Magnetic moments of Ni2BO3F (Pnma)

The starting structure is that of Mg2BO3F (Pnma), with Mg replaced by Ni.

Method
VASP relaxed the atoms and the lattice in PBE+U, with PBE PAW potentials (B, O, F, Ni_pv), a 520 eV cutoff, Gaussian smearing of 0.05 eV, U = 6.2 eV on Ni d and 3×7×3 k-points along the computed cell's own vectors. r2SCAN was run once at that geometry, with no U, from the same starting spins. The spins are collinear and spin–orbit coupling is left out, so no moment has an orbital part. An atom's moment is the part within a sphere round it, so the atoms' moments needn't add up to the cell's. In a test, such moments on V to Ni lay typically 0.2 to 0.4 μB from measured ordered moments. In a test, a search of spin orders like the one below ended with antiparallel spins for three in four known antiferromagnets, and with parallel ones for seven in eight ferromagnets.

Computing times, on virtual CPUs of a shared Intel Xeon server
Method | k-points | Work | Runs | Total CPU time
PBE+U (VASP) | 3×7×3 | 1 cell of 28 atoms, relaxed | 6 | 4.5 h
r2SCAN (VASP) | 3×7×3 | 1 cell of 28 atoms, fixed geometry | 1 | 97 min
A total includes any relaxation, mostly from another method's geometry, and further runs for band edges, spin states, other properties or references, whose cells and meshes can differ.

The PBE+U formation energy is against the pure elements, each relaxed by the same method but with no U on Ni. It includes the fitted corrections of Wang et al. (2021) that the Materials Project uses: −0.687 eV for each O, −0.462 eV for each F and −2.541 eV for each Ni. In a test on known compounds, such values lay typically 0.05 eV per atom from measured enthalpies, and over 0.18 in one case of ten. It doesn't show whether the crystal is stable against other compounds.

Structure
The crystal is orthorhombic (Pnma). Its 28-atom cell in extended XYZ format, in Å:
28
Lattice="9.3468 0 0 0 3.1131 0 0 0 9.5008" pbc="T T T"
B 7.807 2.335 3.512
B 3.133 2.335 1.239
B 6.214 0.778 8.262
B 1.54 0.778 5.989
O 2.329 0.778 7.151
O 7.002 0.778 7.1
O 7.018 2.335 2.35
O 4.484 2.335 1.319
O 0.189 0.778 6.069
O 2.345 2.335 2.401
O 9.158 2.335 3.431
O 4.862 0.778 8.182
O 2.187 0.778 4.738
O 7.159 2.335 4.763
O 6.861 0.778 0.013
O 2.486 2.335 9.488
F 4.741 0.778 3.684
F 0.068 0.778 1.067
F 9.279 2.335 8.434
F 4.605 2.335 5.817
Ni 5.681 0.778 1.759
Ni 8.339 2.335 6.509
Ni 1.007 0.778 2.992
Ni 3.666 2.335 7.742
Ni 3.376 2.335 4.14
Ni 5.971 0.778 5.361
Ni 8.049 2.335 0.611
Ni 1.298 0.778 8.89

Spin moments in μB, in the same order of atoms:
PBE+U: 0.01 0.01 0.01 0.01 0.01 0.01 0.01 0.04 0.04 0.01 0.04 0.04 −0.02 −0.02 −0.02 −0.02 −0.04 −0.04 −0.04 −0.04 1.81 1.81 1.81 1.81 −1.81 −1.81 −1.81 −1.81
r2SCAN: 0.01 0.01 0.01 0.01 0.01 0.01 0.01 0.07 0.07 0.01 0.07 0.07 −0.04 −0.04 −0.04 −0.04 −0.05 −0.05 −0.05 −0.05 1.71 1.71 1.71 1.71 −1.71 −1.71 −1.71 −1.71

Results
Property | Method and value
Net spin moment of the 28-atom cell | PBE+U gives 0.00 μB, r2SCAN gives 0.01 μB
Formation energy | PBE+U gives −2.080 eV/atom
Volume | PBE+U gives 9.87 Å³ per atom

In PBE+U the state given has antiparallel spins that cancel, and a gap at the computed k-points. Its spins started with sizes of 3 μB on Ni. The crystal was first relaxed from a start with parallel spins, and two other patterns of signs were then tried at that geometry. The lower lay 3 meV per atom of Ni below the first state, so it was relaxed in its turn and is the one given. The first had parallel spins, with a net moment of 16.00 μB for this cell. So small a difference leaves the true order open. The relaxation kept the symmetry of the atoms and their starting spins. Any distortions of under 0.02 Å were then averaged out.